Relaxed structures: Mg2RuSn

Films of Mg2RuSn were cut with (0001) or (11-20) faces. Each has the bulk's composition, and bare surfaces. Indices refer to the conventional cell of the ordered crystal (P63/mmc). The in-plane lattice was held at the bulk's, and all atoms relaxed.

The (0001) surface of Mg2RuSn (P63/mmc), 8.6 Å film, relaxed in r2SCAN:
8
Lattice="4.5444 0 0 -2.2722 3.9356 0 0 0 20.2822" pbc="T T F"
Mg 2.272 1.312 6.63
Sn 0 0 7.941
Ru 0 2.624 7.988
Mg 2.272 1.312 9.531
Mg 0 2.624 10.751
Sn 0 0 12.341
Ru 2.272 1.312 12.294
Mg 0 2.624 13.652

The (0001) surface of Mg2RuSn (P63/mmc), 8.6 Å film, relaxed in PBEsol:
8
Lattice="4.5313 0 0 -2.2656 3.9242 0 0 0 20.2822" pbc="T T F"
Mg 2.266 1.308 6.631
Sn 0 0 7.982
Ru 0 2.616 7.991
Mg 2.266 1.308 9.54
Mg 0 2.616 10.742
Sn 0 0 12.3
Ru 2.266 1.308 12.291
Mg 0 2.616 13.651

The (11-20) surface of Mg2RuSn (P63/mmc), 9.1 Å film, relaxed in r2SCAN:
32
Lattice="8.6306 0 0 0 7.8712 0 0 0 19.7973" pbc="T T F"
Mg 0.58 1.338 6.348
Mg 3.735 1.338 6.348
Mg 4.896 6.533 6.348
Mg 8.05 6.533 6.348
Sn 6.473 3.549 6.354
Sn 2.158 4.322 6.354
Ru 6.473 1.002 6.767
Ru 2.158 6.869 6.767
Ru 2.158 2.528 8.365
Ru 6.473 5.343 8.365
Mg 4.928 2.566 8.662
Mg 8.018 2.566 8.662
Mg 0.613 5.305 8.662
Mg 3.702 5.305 8.662
Sn 6.473 0.049 9.125
Sn 2.158 7.823 9.125
Sn 2.158 3.887 10.672
Sn 6.473 3.984 10.672
Mg 0.613 1.369 11.135
Mg 3.702 1.369 11.135
Mg 4.928 6.502 11.135
Mg 8.018 6.502 11.135
Ru 6.473 1.408 11.432
Ru 2.158 6.463 11.432
Ru 2.158 2.934 13.03
Ru 6.473 4.938 13.03
Sn 2.158 0.387 13.443
Mg 4.896 2.598 13.449
Mg 8.05 2.598 13.449
Mg 0.58 5.274 13.449
Mg 3.735 5.274 13.449
Sn 6.473 7.485 13.443

The (11-20) surface of Mg2RuSn (P63/mmc), 9.1 Å film, relaxed in PBEsol:
32
Lattice="8.5743 0 0 0 7.8484 0 0 0 19.7973" pbc="T T F"
Mg 0.581 1.33 6.357
Mg 3.707 1.33 6.357
Sn 6.431 3.543 6.353
Sn 2.144 4.305 6.353
Mg 4.868 6.518 6.357
Mg 7.994 6.518 6.357
Ru 6.431 1.005 6.775
Ru 2.144 6.843 6.775
Ru 2.144 2.538 8.374
Ru 6.431 5.311 8.374
Mg 4.894 2.557 8.663
Mg 7.968 2.557 8.663
Mg 0.606 5.292 8.663
Mg 3.681 5.292 8.663
Sn 6.431 0.036 9.118
Sn 2.144 7.813 9.118
Sn 2.144 3.889 10.679
Sn 6.431 3.96 10.679
Mg 0.606 1.368 11.134
Mg 3.681 1.368 11.134
Mg 4.894 6.481 11.134
Mg 7.968 6.481 11.134
Ru 6.431 1.386 11.424
Ru 2.144 6.462 11.424
Ru 2.144 2.919 13.022
Ru 6.431 4.929 13.022
Sn 2.144 0.381 13.444
Mg 4.868 2.594 13.441
Mg 7.994 2.594 13.441
Mg 0.581 5.255 13.441
Mg 3.707 5.255 13.441
Sn 6.431 7.468 13.444
